Relaxed structures: Cs6O2ICl

Films of Cs6O2ICl with (11-20) faces were cut to different thicknesses. Each has the bulk's composition, and bare surfaces. The in-plane lattice was held at the bulk's, and all atoms relaxed.

Cs6O2ICl (P-6m2), relaxed in PBE (Quantum ESPRESSO):
{"group": "P-6m2", "cell": {"a": 8.096, "c": 7.257}, "sites": [["Cl", "1e", "2/3", "1/3", 0], ["Cs", "3j", 0.1549, 0.3099, 0], ["Cs", "3k", 0.3108, 0.1554, 0.5], ["I", "1d", "1/3", "2/3", 0.5], ["O", "2g", 0, 0, 0.2504]]}

The (11-20) surface of Cs6O2ICl (P-6m2), 8.1 Å film, relaxed in PBE (Quantum ESPRESSO):
20
Lattice="7.2575 0 0 0 14.0238 0 0 0 20.8455" pbc="T T F"
Cs 1.814 5.978 6.644
Cs 5.443 8.507 6.951
Cs 5.443 4.815 8.303
I 1.814 2.436 8.353
O 0.022 7.068 8.395
O 3.606 7.068 8.395
Cs 1.814 9.279 8.639
Cl 5.443 11.198 9.19
Cs 5.443 0.818 10.206
Cs 1.814 5.941 10.386
Cs 1.814 12.953 10.46
Cs 5.443 7.83 10.639
Cl 5.443 4.186 11.656
Cs 1.814 2.267 12.206
O 0.022 0.056 12.45
O 3.606 0.056 12.45
I 1.814 9.448 12.493
Cs 5.443 11.827 12.543
Cs 5.443 1.495 13.894
Cs 1.814 12.99 14.202

The (11-20) surface of Cs6O2ICl (P-6m2), 12.2 Å film, relaxed in PBE (Quantum ESPRESSO):
30
Lattice="7.2575 0 0 0 14.0238 0 0 0 24.8991" pbc="T T F"
Cs 1.814 5.91 6.551
Cs 5.443 8.376 6.725
O 0.014 7.04 8.287
O 3.615 7.04 8.287
I 1.814 2.542 8.492
Cs 5.443 4.811 8.531
Cs 1.814 9.295 8.492
Cl 5.443 11.112 8.943
Cs 1.814 5.965 10.277
Cs 5.443 8.026 10.392
Cs 5.443 0.939 10.497
Cs 1.814 12.974 10.526
Cs 1.814 2.158 12.45
Cl 5.443 5.046 12.45
I 1.814 9.286 12.45
Cs 5.443 11.787 12.45
O 0.008 14.021 12.45
O 3.621 14.021 12.45
Cs 5.443 0.939 14.402
Cs 1.814 12.974 14.373
Cs 5.443 8.026 14.507
Cs 1.814 5.965 14.622
Cl 5.443 11.112 15.956
I 1.814 2.542 16.407
Cs 5.443 4.811 16.368
Cs 1.814 9.295 16.407
O 0.014 7.04 16.613
O 3.615 7.04 16.613
Cs 5.443 8.376 18.174
Cs 1.814 5.91 18.348

The (11-20) surface of Cs6O2ICl (P-6m2), 16.2 Å film, relaxed in PBE (Quantum ESPRESSO):
40
Lattice="7.2575 0 0 0 14.0238 0 0 0 28.9528" pbc="T T F"
Cs 1.814 5.969 6.608
Cs 5.443 8.414 6.882
I 1.814 2.493 8.305
O 0.021 7.044 8.391
O 3.607 7.044 8.391
Cs 5.443 4.796 8.527
Cs 1.814 9.253 8.639
Cl 5.443 11.129 9.115
Cs 5.443 0.67 10.073
Cs 1.814 5.903 10.345
Cs 1.814 12.949 10.343
Cs 5.443 7.941 10.578
Cl 5.443 4.679 12.106
O 0.009 0.027 12.229
O 3.62 0.027 12.229
Cs 1.814 2.199 12.204
I 1.814 9.297 12.582
Cs 5.443 11.899 12.571
Cs 5.443 1.464 13.807
Cs 1.814 13.017 14.126
Cs 1.814 6.005 14.827
Cs 5.443 8.476 15.146
I 1.814 2.285 16.371
Cs 5.443 4.887 16.382
O 0.009 7.039 16.724
O 3.62 7.039 16.724
Cs 1.814 9.211 16.749
Cl 5.443 11.691 16.846
Cs 5.443 0.929 18.374
Cs 1.814 5.937 18.61
Cs 1.814 12.915 18.608
Cs 5.443 7.682 18.879
Cl 5.443 4.117 19.837
Cs 1.814 2.241 20.314
Cs 5.443 11.808 20.425
O 0.021 0.032 20.562
O 3.607 0.032 20.562
I 1.814 9.505 20.648
Cs 5.443 1.402 22.071
Cs 1.814 12.981 22.344
